Monoclinic InAl3As2N2 from first principles

This crystal was modelled from InAl3P4 (I-42m; itself made from AlP by substitution) by replacing 50% of the P by As in an ordered pattern, then replacing P by N.

How was it computed?
The DFT code relaxed the cell in PBEsol, with the DFT code's soft PAW datasets, plane waves to 420 eV, Gaussian smearing of 0.02 eV. That geometry also served for r2SCAN+D3(BJ). A copy was also relaxed with the machine-learned potential PET-OMAD-S+D3(BJ).

Computing times, on virtual CPUs of a shared Intel Xeon (Granite Rapids) server
Method | k-points | One run
PBEsol | 7×7×7 | 2.5 min on 1 CPU
r2SCAN+D3(BJ) | 7×7×7 | 3.7 min on 1 CPU
PET-OMAD-S+D3(BJ) | n/a | under 1 s on 1 CPU
One run is the wall time to compute the 8-atom cell from scratch, at fixed geometry with those k-points, plus any analysis of its bands, orbitals and charges, which differs between methods.

Where are the atoms?
data_InAl3As2N2
_symmetry_space_group_name_H-M 'C2'
_symmetry_Int_Tables_number 5
_cell_length_a 11.026
_cell_length_b 5.098
_cell_length_c 5.253
_cell_angle_alpha 90
_cell_angle_beta 115.89
_cell_angle_gamma 90
loop_
_atom_site_label
_atom_site_fract_x
_atom_site_fract_y
_atom_site_fract_z
Al1 0.2513 0.5064 0.1708
Al2 0 0.9208 0
N1 0.3637 0.2655 0.0881
As1 0.132 0.2295 0.3696
In1 0 0.5765 0.5

What does the calculation predict?
Property | Method and value
Band gap (eV) | PBEsol gives 0.87, r2SCAN+D3(BJ) gives 1.36
Formation energy (eV/atom) | PBEsol gives −0.572, PET-OMAD-S+D3(BJ) gives −0.587
Volume per atom (Å³) | PBEsol gives 16.60, PET-OMAD-S+D3(BJ) gives 16.24
Bulk modulus (GPa) | PET-OMAD-S+D3(BJ) gives 115
Harmonic-mean electron mass (m_e) | PBEsol gives 0.136

In PBEsol the gap is indirect; the valence edge is mainly As p.

What is known of its stability?
At 0 K, PET-OMAD-S+D3(BJ) finds no imaginary vibration in a supercell of 64 atoms.